Relaxed structures: MgCd2S2Te

In MgCd2S2Te, one S atom in 18 (next to 1 Cd and 3 Mg) was replaced by As or I. All runs used one cell of 54 atoms, in which the atoms and the lattice relaxed.

As substituting for S (next to 1 Cd and 3 Mg) in MgCd2S2Te (P3m1), 1 in 18, relaxed in r2SCAN:
{"group": "R3m", "cell": {"a": 12.741, "c": 31.927}, "sites": [["As", "3a", 0, 0, 0.9129], ["Cd", "3a", 0, 0, 0.3324], ["Cd", "3a", 0, 0, 0.6655], ["Cd", "3a", 0, 0, 0.9923], ["Cd", "9b", 0.2205, 0.1102, 0.7695], ["Cd", "9b", 0.2217, 0.4434, 0.1027], ["Cd", "9b", 0.2219, 0.111, 0.1016], ["Cd", "18c", 0.0019, 0.3338, 0.6654], ["Mg", "9b", 0.1064, 0.5532, 0.5656], ["Mg", "9b", 0.1105, 0.5552, 0.2319], ["Mg", "9b", 0.1111, 0.5556, 0.8986], ["S", "3a", 0, 0, 0.2518], ["S", "3a", 0, 0, 0.5849], ["S", "9b", 0.222, 0.4441, 0.0236], ["S", "9b", 0.2221, 0.1111, 0.0236], ["S", "9b", 0.2222, 0.1111, 0.6903], ["S", "18c", 0.0039, 0.3335, 0.2517], ["Te", "9b", 0.1084, 0.5542, 0.4758], ["Te", "9b", 0.1105, 0.221, 0.143], ["Te", "9b", 0.1107, 0.5554, 0.1428]]}

As substituting for S (next to 1 Cd and 3 Mg) in MgCd2S2Te (P3m1), 1 in 18, relaxed in PBEsol:
{"group": "R3m", "cell": {"a": 12.656, "c": 31.621}, "sites": [["As", "3a", 0, 0, 0.245], ["Cd", "3a", 0, 0, 0.325], ["Cd", "3a", 0, 0, 0.666], ["Cd", "3a", 0, 0, 0.9991], ["Cd", "9b", 0.2201, 0.1101, 0.103], ["Cd", "9b", 0.2217, 0.4433, 0.4361], ["Cd", "9b", 0.2221, 0.1111, 0.4344], ["Cd", "18c", 0.0015, 0.3334, 0.9991], ["Mg", "9b", 0.1048, 0.5524, 0.8994], ["Mg", "9b", 0.1105, 0.5553, 0.5655], ["Mg", "9b", 0.111, 0.2219, 0.5653], ["S", "3a", 0, 0, 0.5854], ["S", "3a", 0, 0, 0.9185], ["S", "9b", 0.2215, 0.1107, 0.3562], ["S", "9b", 0.222, 0.4441, 0.3568], ["S", "9b", 0.2221, 0.111, 0.0238], ["S", "18c", 0.0042, 0.3336, 0.5854], ["Te", "9b", 0.1077, 0.5539, 0.809], ["Te", "9b", 0.1102, 0.2204, 0.4759], ["Te", "9b", 0.1107, 0.5554, 0.476]]}

I substituting for S (next to 1 Cd and 3 Mg) in MgCd2S2Te (P3m1), 1 in 18, relaxed in r2SCAN:
{"group": "R3m", "cell": {"a": 12.916, "c": 31.652}, "sites": [["Cd", "3a", 0, 0, 0.3485], ["Cd", "3a", 0, 0, 0.6658], ["Cd", "3a", 0, 0, 0.9998], ["Cd", "9b", 0.2203, 0.4407, 0.7696], ["Cd", "9b", 0.2217, 0.4433, 0.1033], ["Cd", "9b", 0.2219, 0.4439, 0.4365], ["Cd", "18c", 0.0007, 0.3321, 0.6667], ["I", "3a", 0, 0, 0.251], ["Mg", "9b", 0.0742, 0.5371, 0.8938], ["Mg", "9b", 0.1101, 0.2202, 0.8975], ["Mg", "9b", 0.1107, 0.2215, 0.5641], ["S", "3a", 0, 0, 0.5839], ["S", "3a", 0, 0, 0.9179], ["S", "9b", 0.22, 0.4399, 0.023], ["S", "9b", 0.2213, 0.1107, 0.6896], ["S", "9b", 0.2218, 0.1109, 0.023], ["S", "18c", 0.0049, 0.3337, 0.5844], ["Te", "9b", 0.1105, 0.2209, 0.141], ["Te", "9b", 0.1105, 0.2209, 0.8089], ["Te", "9b", 0.1108, 0.2216, 0.4752]]}

I substituting for S (next to 1 Cd and 3 Mg) in MgCd2S2Te (P3m1), 1 in 18, relaxed in PBEsol:
{"group": "R3m", "cell": {"a": 12.824, "c": 31.371}, "sites": [["Cd", "3a", 0, 0, 0.3471], ["Cd", "3a", 0, 0, 0.6661], ["Cd", "3a", 0, 0, 0], ["Cd", "9b", 0.2201, 0.4402, 0.7693], ["Cd", "9b", 0.2218, 0.4436, 0.4365], ["Cd", "9b", 0.2218, 0.4437, 0.1032], ["Cd", "18c", 0.0005, 0.332, 0.6669], ["I", "3a", 0, 0, 0.2504], ["Mg", "9b", 0.074, 0.537, 0.8937], ["Mg", "9b", 0.1101, 0.2202, 0.8978], ["Mg", "9b", 0.1107, 0.2215, 0.5645], ["S", "3a", 0, 0, 0.5843], ["S", "3a", 0, 0, 0.9182], ["S", "9b", 0.2203, 0.4406, 0.0229], ["S", "9b", 0.2214, 0.1107, 0.6896], ["S", "9b", 0.222, 0.111, 0.0228], ["S", "18c", 0.0051, 0.3342, 0.5848], ["Te", "9b", 0.1103, 0.2207, 0.1404], ["Te", "9b", 0.1104, 0.2207, 0.8087], ["Te", "9b", 0.1108, 0.2215, 0.4751]]}
